Relaxed structures: CsIO3

One point defect at a time was put into CsIO3: O vacancy; O interstitial; I interstitial. The perfect cell has 35 atoms. Its lattice was held, and the atoms relaxed.

CsIO3 (R3m), relaxed in r2SCAN:
{"group": "R3m", "cell": {"a": 6.632, "c": 8.117}, "sites": [["Cs", "3a", 0, 0, 0.3037], ["I", "3a", 0, 0, 0.7861], ["O", "9b", 0.0536, 0.5268, 0.3491]]}

CsIO3 (R3m), relaxed in PBEsol:
{"group": "R3m", "cell": {"a": 6.516, "c": 8.015}, "sites": [["Cs", "3a", 0, 0, 0.6943], ["I", "3a", 0, 0, 0.2122], ["O", "9b", 0.19, 0.38, 0.9854]]}

A neutral O vacancy in CsIO3 (R3m), 35-atom cell, relaxed in r2SCAN:
34
Lattice="0 0 8.1169 9.9477 -1.9144 -2.7056 6.6318 7.6578 2.7056" pbc="T T T"
Cs 9.877 -1.869 -0.37
Cs 13.348 3.888 -0.277
O 11.353 1.2 0.044
O 8.57 1.139 0.1
O 4.751 1.091 0.222
O 9.913 3.576 0.189
I 3.329 1.911 0.991
I 9.962 1.927 0.953
Cs 6.713 -0.035 2.517
Cs 9.98 5.702 2.588
O 10.066 -0.314 2.658
O 5.257 3.028 2.821
O 6.721 5.393 2.802
O 3.252 -0.301 2.927
O 8.042 2.953 2.882
O 11.873 3.047 2.886
O 13.26 5.451 2.851
I 6.653 3.806 3.678
I 13.301 3.839 3.68
Cs 9.936 1.794 5.141
Cs 3.301 2.011 5.146
O 15.245 4.835 5.385
O 7.857 -0.761 5.548
O 4.698 4.947 5.475
O 5.078 -0.754 5.627
O 6.495 1.651 5.58
O 8.539 4.928 5.614
O 11.332 4.969 5.597
I 6.504 0.044 6.429
I 9.933 5.737 6.447
Cs 6.593 3.785 7.887
O 1.979 1.08 8.228
O 3.356 3.498 8.232
I 6.725 7.605 8.955

A neutral O vacancy in CsIO3 (R3m), 35-atom cell, relaxed in PBEsol:
34
Lattice="0 0 8.0147 9.7746 -1.8811 -2.6716 6.5164 7.5245 2.6716" pbc="T T T"
Cs 9.712 -1.839 -0.343
Cs 13.111 3.817 -0.254
O 11.19 1.146 0.037
O 8.387 1.096 0.097
O 4.699 1.053 0.202
O 9.75 3.543 0.178
I 3.267 1.877 0.986
I 9.792 1.884 0.959
Cs 6.59 -0.03 2.499
O 9.878 -0.263 2.63
Cs 9.805 5.6 2.564
O 7.934 2.887 2.832
O 5.129 2.959 2.772
O 11.649 2.974 2.835
O 6.603 5.342 2.752
O 13.038 5.396 2.806
O 3.202 -0.264 2.882
I 6.534 3.743 3.64
I 13.084 3.772 3.646
Cs 9.761 1.77 5.091
Cs 3.24 1.968 5.096
O 14.931 4.737 5.32
O 4.665 4.843 5.393
O 4.953 -0.76 5.542
O 7.75 -0.762 5.471
O 6.382 1.665 5.498
O 8.364 4.821 5.538
O 11.179 4.855 5.504
I 6.387 0.046 6.36
I 9.777 5.627 6.375
Cs 6.487 3.727 7.803
O 1.909 1.038 8.108
O 3.293 3.476 8.116
I 6.593 7.48 8.867

A neutral O interstitial in CsIO3 (R3m), 35-atom cell, relaxed in r2SCAN:
36
Lattice="0 0 8.1169 9.9477 -1.9144 -2.7056 6.6318 7.6578 2.7056" pbc="T T T"
Cs 13.174 3.795 -0.267
O 4.64 1.097 0.05
O 8.507 1.082 0.107
O 11.288 1.065 0.131
O 9.918 3.482 0.082
I 3.258 1.881 0.922
I 9.896 1.894 0.946
Cs 6.556 0.017 2.414
Cs 16.507 5.756 2.433
Cs 9.998 5.667 2.471
O 3.377 -0.316 2.707
O 7.961 3.046 2.757
O 11.847 3.014 2.8
O 5.19 3.054 2.804
O 13.261 5.42 2.794
O 6.572 5.47 2.8
O 9.854 -0.273 2.937
I 13.234 3.817 3.647
I 6.593 3.856 3.63
I 9.81 -1.786 3.912
Cs 3.291 1.901 5.109
Cs 9.919 2.001 5.157
O 8.662 4.879 5.3
O 11.406 4.945 5.408
O 5.214 -0.793 5.514
O 7.989 -0.795 5.482
O 6.602 1.614 5.506
O 4.674 4.916 5.512
O 15.251 4.939 5.66
I 9.961 5.725 6.25
I 6.597 0.012 6.347
O 7.925 6.397 7.33
Cs 6.588 3.807 7.847
O 1.849 1.087 8.207
O 3.237 3.495 8.216
O 8.165 6.991 8.609

A neutral O interstitial in CsIO3 (R3m), 35-atom cell, relaxed in PBEsol:
36
Lattice="0 0 8.0147 9.7746 -1.8811 -2.6716 6.5164 7.5245 2.6716" pbc="T T T"
Cs 12.952 3.728 -0.256
O 4.589 1.052 0.043
O 8.324 1.04 0.096
O 11.125 1.015 0.127
O 9.751 3.453 0.059
I 3.199 1.84 0.932
I 9.723 1.861 0.946
Cs 6.448 0.022 2.401
Cs 9.809 5.567 2.44
Cs 16.224 5.645 2.44
O 3.315 -0.27 2.658
O 11.602 2.944 2.745
O 7.852 2.974 2.71
O 13.023 5.374 2.742
O 5.065 2.983 2.758
O 6.457 5.417 2.76
O 9.658 -0.196 2.91
I 6.478 3.791 3.598
I 12.989 3.762 3.61
I 9.627 -1.728 3.888
Cs 3.246 1.896 5.066
Cs 9.746 1.962 5.114
O 8.481 4.764 5.214
O 11.248 4.833 5.291
O 5.093 -0.802 5.434
O 7.886 -0.813 5.421
O 6.491 1.617 5.434
O 4.618 4.823 5.432
O 14.978 4.846 5.559
I 9.794 5.617 6.167
I 6.477 0.008 6.292
O 7.824 6.221 7.26
Cs 6.452 3.723 7.769
O 1.775 1.042 8.104
O 3.177 3.464 8.109
O 8.075 6.906 8.476

A neutral I interstitial in CsIO3 (R3m), 35-atom cell, spin-polarized, relaxed in r2SCAN:
36
Lattice="0 0 8.1169 9.9477 -1.9144 -2.7056 6.6318 7.6578 2.7056" pbc="T T T"
Cs 13.494 3.839 -0.333
O 4.9 1.218 0.084
O 11.634 1.185 0.129
O 8.898 1.084 0.195
O 10.181 3.553 0.196
I 3.546 2.045 0.968
I 10.253 1.952 1.048
Cs 9.853 6.158 2.27
Cs 0.428 0.341 2.448
O 12.755 2.805 2.409
Cs 6.751 -0.065 2.483
O 8.199 2.597 2.552
O 7.052 5.163 2.604
O 3.434 -0.322 2.841
O 10.078 -0.202 2.943
O 5.49 2.889 2.885
O 12.684 5.552 3.009
I 7.039 3.598 3.52
O 10.617 3.721 3.508
I 12.362 3.977 3.828
Cs 3.526 1.817 5.168
Cs 9.945 1.699 5.434
O 5.372 -0.788 5.552
O 6.864 1.53 5.618
O 8.715 4.904 5.637
I 5.239 5.119 5.59
O 15.206 5.11 5.58
O 8.149 -0.94 5.708
O 11.554 5.023 5.821
I 0.095 0.047 6.354
I 6.752 -0.065 6.468
I 10.034 5.789 6.486
Cs 7.053 3.587 8.042
O 8.03 6.935 8.053
O 2.127 1.287 8.238
O 3.545 3.649 8.264

A neutral I interstitial in CsIO3 (R3m), 35-atom cell, spin-polarized, relaxed in PBEsol:
36
Lattice="0 0 8.0147 9.7746 -1.8811 -2.6716 6.5164 7.5245 2.6716" pbc="T T T"
Cs 13.279 3.777 -0.313
O 11.455 1.14 0.11
O 4.836 1.18 0.082
O 8.705 1.046 0.182
O 9.999 3.533 0.177
I 10.069 1.923 1.047
I 3.47 2.011 0.98
O 12.527 2.725 2.343
Cs 9.698 6.057 2.265
Cs 0.395 0.321 2.441
Cs 6.635 -0.065 2.466
O 8.081 2.543 2.504
O 6.918 5.128 2.578
O 3.371 -0.292 2.798
O 5.354 2.832 2.832
O 9.921 -0.156 2.894
O 12.51 5.492 2.95
O 10.414 3.638 3.445
I 6.91 3.544 3.491
I 12.169 3.908 3.784
Cs 3.465 1.776 5.118
Cs 9.778 1.681 5.39
O 5.246 -0.791 5.464
O 6.738 1.549 5.529
I 5.154 4.993 5.531
O 14.95 4.992 5.482
O 8.039 -0.934 5.623
O 8.511 4.795 5.568
O 11.378 4.903 5.735
I 0.114 0.052 6.288
I 6.629 -0.056 6.394
I 9.847 5.679 6.425
Cs 6.914 3.531 7.967
O 7.96 6.806 7.957
O 2.044 1.241 8.138
O 3.463 3.621 8.153
